Relaxed structures: InGa3N3As

A uniaxial stress strained InGa3N3As along [0001]. Positive strain is tensile. Indices refer to the conventional cell of the ordered crystal (P3m1). The atoms and the rest of the lattice relaxed, so that the only stress is the imposed one.

InGa3N3As (P3m1), relaxed in LDA (VASP):
{"group": "P3m1", "cell": {"a": 3.41, "c": 11.524}, "sites": [["As", "1a", 0, 0, 0.5646], ["Ga", "1a", 0, 0, 0.2441], ["Ga", "1a", 0, 0, 0.7782], ["Ga", "1c", "2/3", "1/3", 0.4593], ["In", "1c", "2/3", "1/3", 0.012], ["N", "1a", 0, 0, 0.0782], ["N", "1c", "2/3", "1/3", 0.2927], ["N", "1c", "2/3", "1/3", 0.8229]]}

InGa3N3As (P3m1), -1.2% uniaxial strain along [0001], relaxed in PBEsol (Quantum ESPRESSO):
{"group": "P3m1", "cell": {"a": 3.451, "c": 11.483}, "sites": [["As", "1a", 0, 0, 0.5643], ["Ga", "1a", 0, 0, 0.2445], ["Ga", "1a", 0, 0, 0.7786], ["Ga", "1c", "2/3", "1/3", 0.46], ["In", "1c", "2/3", "1/3", 0.0129], ["N", "1a", 0, 0, 0.0769], ["N", "1c", "2/3", "1/3", 0.2918], ["N", "1c", "2/3", "1/3", 0.823]]}

InGa3N3As (P3m1), +1.2% uniaxial strain along [0001], relaxed in PBEsol (Quantum ESPRESSO):
{"group": "P3m1", "cell": {"a": 3.427, "c": 11.762}, "sites": [["As", "1a", 0, 0, 0.5646], ["Ga", "1a", 0, 0, 0.2431], ["Ga", "1a", 0, 0, 0.7792], ["Ga", "1c", "2/3", "1/3", 0.4577], ["In", "1c", "2/3", "1/3", 0.012], ["N", "1a", 0, 0, 0.0786], ["N", "1c", "2/3", "1/3", 0.2927], ["N", "1c", "2/3", "1/3", 0.8242]]}

InGa3N3As (P3m1), +2.4% uniaxial strain along [0001], relaxed in PBEsol (Quantum ESPRESSO):
{"group": "P3m1", "cell": {"a": 3.417, "c": 11.901}, "sites": [["As", "1a", 0, 0, 0.5645], ["Ga", "1a", 0, 0, 0.2425], ["Ga", "1a", 0, 0, 0.7796], ["Ga", "1c", "2/3", "1/3", 0.4566], ["In", "1c", "2/3", "1/3", 0.0118], ["N", "1a", 0, 0, 0.0794], ["N", "1c", "2/3", "1/3", 0.293], ["N", "1c", "2/3", "1/3", 0.8247]]}

InGa3N3As (P3m1), +2.4% uniaxial strain along [0001], relaxed in LDA (VASP):
{"group": "P3m1", "cell": {"a": 3.388, "c": 11.802}, "sites": [["As", "1a", 0, 0, 0.5645], ["Ga", "1a", 0, 0, 0.2429], ["Ga", "1a", 0, 0, 0.7787], ["Ga", "1c", "2/3", "1/3", 0.4571], ["In", "1c", "2/3", "1/3", 0.0114], ["N", "1a", 0, 0, 0.08], ["N", "1c", "2/3", "1/3", 0.2934], ["N", "1c", "2/3", "1/3", 0.824]]}

InGa3N3As (P3m1), +2.4% uniaxial strain along [0001], other dimensions held, relaxed in PBEsol (Quantum ESPRESSO):
{"group": "P3m1", "cell": {"a": 3.439, "c": 11.901}, "sites": [["As", "1a", 0, 0, 0.5638], ["Ga", "1a", 0, 0, 0.2426], ["Ga", "1a", 0, 0, 0.7796], ["Ga", "1c", "2/3", "1/3", 0.4568], ["In", "1c", "2/3", "1/3", 0.0123], ["N", "1a", 0, 0, 0.0791], ["N", "1c", "2/3", "1/3", 0.2928], ["N", "1c", "2/3", "1/3", 0.8249]]}
